Relaxed structures: ThRhAl

Films of ThRhAl with (10-10) faces were cut to different thicknesses. Each has the bulk's composition, and bare surfaces. Indices refer to the conventional cell of the ordered crystal (P-62m). The in-plane lattice was held at the bulk's, and all atoms relaxed.

ThRhAl (P-62m), relaxed in r2SCAN:
{"group": "P-62m", "cell": {"a": 7.162, "c": 4.159}, "sites": [["Al", "3f", 0, 0.7732, 0], ["Rh", "1b", 0, 0, 0.5], ["Rh", "2c", "1/3", "2/3", 0], ["Th", "3g", 0, 0.4202, 0.5]]}

ThRhAl (P-62m), relaxed in PBEsol:
{"group": "P-62m", "cell": {"a": 7.085, "c": 4.138}, "sites": [["Al", "3f", 0, 0.7702, 0], ["Rh", "1b", 0, 0, 0.5], ["Rh", "2c", "1/3", "2/3", 0], ["Th", "3g", 0, 0.4194, 0.5]]}

The (10-10) surface of ThRhAl (P-62m), 6.1 Å film, relaxed in r2SCAN:
9
Lattice="7.1621 0 0 0 4.1585 0 0 0 18.1521" pbc="T T F"
Th 2.043 2.079 6.642
Rh 0.155 0 7.15
Al 4.443 0 7.706
Al 1.87 0 9.076
Rh 3.344 2.079 9.076
Th 6.571 2.079 9.076
Al 4.443 0 10.447
Rh 0.155 0 11.002
Th 2.043 2.079 11.51

The (10-10) surface of ThRhAl (P-62m), 6.1 Å film, relaxed in PBEsol:
9
Lattice="7.0854 0 0 0 4.1376 0 0 0 18.1521" pbc="T T F"
Th 1.998 2.069 6.658
Rh 0.145 0 7.168
Al 4.414 0 7.685
Al 1.852 0 9.076
Rh 3.329 2.069 9.076
Th 6.503 2.069 9.076
Al 4.414 0 10.467
Rh 0.145 0 10.984
Th 1.998 2.069 11.494

The (10-10) surface of ThRhAl (P-62m), 12.3 Å film, relaxed in r2SCAN:
18
Lattice="7.1621 0 0 0 4.1585 0 0 0 24.2879" pbc="T T F"
Th 2.093 2.079 6.632
Rh 0.199 0 7.164
Al 4.436 0 7.609
Th 6.56 2.079 8.999
Al 1.918 0 9.075
Rh 3.453 2.079 9.072
Al 4.385 0 10.421
Rh 7.128 0 11.122
Th 2.056 2.079 11.69
Th 5.637 2.079 12.598
Rh 3.547 0 13.166
Al 0.804 0 13.867
Al 5.499 0 15.213
Rh 7.034 2.079 15.216
Th 2.979 2.079 15.289
Al 0.855 0 16.679
Rh 3.78 0 17.124
Th 5.674 2.079 17.655

The (10-10) surface of ThRhAl (P-62m), 12.3 Å film, relaxed in PBEsol:
18
Lattice="7.0854 0 0 0 4.1376 0 0 0 24.2879" pbc="T T F"
Th 2.034 2.069 6.683
Rh 0.18 0 7.217
Al 4.413 0 7.618
Th 6.489 2.069 9.043
Al 1.887 0 9.117
Rh 3.433 2.069 9.087
Al 4.346 0 10.458
Rh 7.058 0 11.134
Th 2.044 2.069 11.687
Th 5.586 2.069 12.601
Rh 3.516 0 13.154
Al 0.804 0 13.83
Al 5.43 0 15.171
Th 2.946 2.069 15.245
Rh 6.976 2.069 15.201
Al 0.87 0 16.67
Rh 3.723 0 17.071
Th 5.577 2.069 17.605

The (10-10) surface of ThRhAl (P-62m), 18.4 Å film, relaxed in r2SCAN:
27
Lattice="7.1621 0 0 0 4.1585 0 0 0 30.4237" pbc="T T F"
Th 2.09 2.079 6.593
Rh 0.201 0 7.116
Al 4.432 0 7.566
Al 1.915 0 9.037
Rh 3.458 2.079 9.034
Th 6.559 2.079 8.954
Al 4.389 0 10.383
Rh 7.129 0 11.097
Th 2.055 2.079 11.643
Th 5.662 2.079 12.592
Rh 3.587 0 13.146
Al 0.812 0 13.811
Al 5.541 0 15.212
Th 3.009 2.079 15.212
Rh 7.143 2.079 15.212
Al 0.812 0 16.613
Rh 3.587 0 17.278
Th 5.662 2.079 17.832
Th 2.055 2.079 18.781
Rh 7.129 0 19.327
Al 4.389 0 20.041
Al 1.915 0 21.387
Rh 3.458 2.079 21.39
Th 6.559 2.079 21.47
Al 4.432 0 22.858
Rh 0.201 0 23.308
Th 2.09 2.079 23.831

The (10-10) surface of ThRhAl (P-62m), 18.4 Å film, relaxed in PBEsol:
27
Lattice="7.0854 0 0 0 4.1376 0 0 0 30.4237" pbc="T T F"
Th 2.03 2.069 6.677
Rh 0.179 0 7.205
Al 4.413 0 7.608
Th 6.487 2.069 9.035
Al 1.884 0 9.112
Rh 3.438 2.069 9.08
Al 4.349 0 10.455
Rh 7.057 0 11.139
Th 2.044 2.069 11.673
Th 5.602 2.069 12.626
Rh 3.551 0 13.169
Al 0.813 0 13.806
Al 5.459 0 15.212
Th 2.971 2.069 15.212
Rh 7.071 2.069 15.212
Al 0.813 0 16.618
Rh 3.551 0 17.255
Th 5.602 2.069 17.798
Th 2.044 2.069 18.751
Rh 7.057 0 19.285
Al 4.349 0 19.969
Al 1.884 0 21.312
Rh 3.438 2.069 21.343
Th 6.487 2.069 21.389
Al 4.413 0 22.815
Rh 0.179 0 23.219
Th 2.03 2.069 23.747
